Relaxed structures: Sr3MgNb2O9

In Sr3MgNb2O9, every Mg atom was replaced by Ca, Zn or Cd. Each began in the structure of Sr3MgNb2O9, and the atoms and the lattice relaxed within its symmetry.

Sr3ZnNb2O9 (P-3m1), unstable to distortion according to a learned potential, relaxed in PBE:
{"group": "P-3m1", "cell": {"a": 5.719, "c": 7.031}, "sites": [["Nb", "2d", "1/3", "2/3", 0.1788], ["O", "3e", 0, 0.5, 0], ["O", "6i", 0.1702, 0.3404, 0.3257], ["Sr", "1a", 0, 0, 0], ["Sr", "2d", "1/3", "2/3", 0.6667], ["Zn", "1b", 0, 0, 0.5]]}

Sr3CdNb2O9 (P-3m1), held on the lattice of Sr3MgNb2O9, relaxed in PBE:
{"group": "P-3m1", "cell": {"a": 5.705, "c": 7.004}, "sites": [["Cd", "1b", 0, 0, 0.5], ["Nb", "2d", "1/3", "2/3", 0.1703], ["O", "3e", 0, 0.5, 0], ["O", "6i", 0.1731, 0.3461, 0.3161], ["Sr", "1a", 0, 0, 0], ["Sr", "2d", "1/3", "2/3", 0.6676]]}
